Tetragonal PdIn2 from first principles

The starting structure is a calculated one from the Alexandria database (agm003277901).

How was it computed?
r2SCAN: meta-GGA DFT (our DFT code), gave the structure
PBEsol: plane-wave DFT (our DFT code), relaxed for itself

Computing times, on virtual CPUs of a shared AMD EPYC server
Method | k-points | One run
r2SCAN (our DFT code) | 12×12×6 | 24 s on 1 CPU
PBEsol (our DFT code) | 12×12×6 | 19 s on 1 CPU
r2SCAN-L (VASP) | 12×12×6 | not given
LAK (VASP) | 12×12×6 | not given
HSE06 (our DFT code) | 10×10×5 | 34 s on 2 CPUs
RPA@r2SCAN (VASP) | n/a | not given
One run is the wall time to compute the 3-atom cell from scratch, at fixed geometry with those k-points, plus any analysis of its bands, orbitals and charges, which differs between methods. The RPA's time for a cell covers about twenty starts of its program, on the primitive cell and several k-meshes, which count as one run.

The plasma energy is the unscreened one, from the bands' slopes on the Fermi surface, which was sampled on a fine grid of its own, and not on the k-mesh. It is not the plasmon's energy, which is shifted by transitions between bands. Among metals that have been measured, Drude fits to optical data mostly come within 10% of such values for simple and noble metals. They are up to about 40% lower for transition metals and their compounds, and lower still for strongly correlated ones. The mean over directions is a root mean square. The resistivity is only the part that phonons cause in a perfect, ordered crystal, by the Boltzmann equation with harmonic phonons and no thermal expansion. In tests, half of 74 compounds measured 1.1 to 2 times r2SCAN's value, or 1.2 to 2.1 times PBEsol's, in part from their defects. A quarter measured more, carbides often several times as much, and a few about a third less than was computed. The mean over directions is the inverse of the mean conductivity, and is near a polycrystal's value.

Where are the atoms?
The crystal is tetragonal (P4/mmm). Its primitive cell in POSCAR format:
PdIn2
1.0
3.2013 0 0
0 3.2013 0
0 0 6.2301
Pd In
1 2
Direct
0 0 0
0.5 0.5 0.2699
0.5 0.5 0.7301

What is known of its stability?
At 0 K, r2SCAN finds no imaginary vibration in a supercell of 96 atoms. The RPA's numerical error is about 5 meV per atom in a crystal with a clear gap and 15 in one without, or at times three times that, so it doesn't resolve smaller differences. In RPA@r2SCAN (VASP), at the r2SCAN geometry, this crystal's formation energy from the elements is −0.423 eV/atom.

What does the calculation predict?
Property | Method and value
Formation energy (eV/atom) | r2SCAN gives −0.425, PBEsol gives −0.370
Volume per atom (Å³) | r2SCAN gives 21.28, PBEsol gives 20.77
Resistivity from phonons at 300 K (mean over directions), in μΩ cm | r2SCAN gives 11.0, PBEsol gives 10.9
Drude plasma energy (mean over directions), in eV | r2SCAN gives 7.01, PBEsol gives 6.95

It has no band gap in r2SCAN. It has none in HSE06 either. LAK in the program VASP disagrees on the volume per atom, giving 23.20 Å³.